Relaxed structures: Ni2AuSn

The outermost plane of Sn on both faces of a (110) film of Ni2AuSn was replaced by Si, Sb or Bi. The film has 16 atoms in its cell. They relaxed, at the in-plane lattice that an earlier step gave it.

A (110) film of Ni2AuSn, about 9 Å thick, relaxed in PBEsol (VASP):
16
Lattice="4.3146 0 0 0 6.1018 0 0 0 19.475" pbc="T T F"
Sn 2.157 0 6.247
Au 2.157 3.051 6.444
Ni 0 1.417 6.71
Ni 0 4.685 6.71
Ni 2.157 1.412 8.499
Ni 2.157 4.69 8.499
Sn 0 3.051 8.685
Au 0 0 8.876
Au 2.157 3.051 10.599
Sn 2.157 0 10.79
Ni 0 1.639 10.976
Ni 0 4.463 10.976
Ni 2.157 1.634 12.765
Ni 2.157 4.468 12.765
Au 0 0 13.031
Sn 0 3.051 13.228

A (110) film of Ni2AuSn, about 9 Å thick, with Si for the outermost Sn, relaxed in PBEsol (VASP):
16
Lattice="4.3146 0 0 0 6.1018 0 0 0 19.996" pbc="T T F"
Si 2.157 0 6.837
Au 2.157 3.051 6.753
Ni 0 1.246 6.988
Ni 0 4.856 6.988
Ni 2.157 1.334 8.705
Ni 2.157 4.768 8.705
Sn 0 3.051 8.847
Au 0 0 9.278
Au 2.157 3.051 10.718
Sn 2.157 0 11.149
Ni 0 1.717 11.291
Ni 0 4.385 11.291
Ni 2.157 1.805 13.008
Ni 2.157 4.297 13.008
Au 0 0 13.243
Si 0 3.051 13.159

A (110) film of Ni2AuSn, about 9 Å thick, with Sb for the outermost Sn, relaxed in PBEsol (VASP):
16
Lattice="4.3146 0 0 0 6.1018 0 0 0 19.996" pbc="T T F"
Sb 2.157 0 6.421
Au 2.157 3.051 6.731
Ni 0 1.335 7.037
Ni 0 4.766 7.037
Ni 2.157 1.327 8.673
Ni 2.157 4.775 8.673
Sn 0 3.051 8.914
Au 0 0 9.279
Au 2.157 3.051 10.717
Sn 2.157 0 11.082
Ni 0 1.724 11.323
Ni 0 4.378 11.323
Ni 2.157 1.716 12.959
Ni 2.157 4.386 12.959
Au 0 0 13.265
Sb 0 3.051 13.575

A (110) film of Ni2AuSn, about 9 Å thick, with Bi for the outermost Sn, relaxed in PBEsol (VASP):
16
Lattice="4.3146 0 0 0 6.1018 0 0 0 19.996" pbc="T T F"
Bi 2.157 0 6.202
Au 2.157 3.051 6.735
Ni 0 1.392 7.074
Ni 0 4.71 7.074
Ni 2.157 1.326 8.659
Ni 2.157 4.776 8.659
Sn 0 3.051 8.967
Au 0 0 9.254
Au 2.157 3.051 10.742
Sn 2.157 0 11.029
Ni 0 1.725 11.337
Ni 0 4.377 11.337
Ni 2.157 1.659 12.922
Ni 2.157 4.443 12.922
Au 0 0 13.261
Bi 0 3.051 13.794
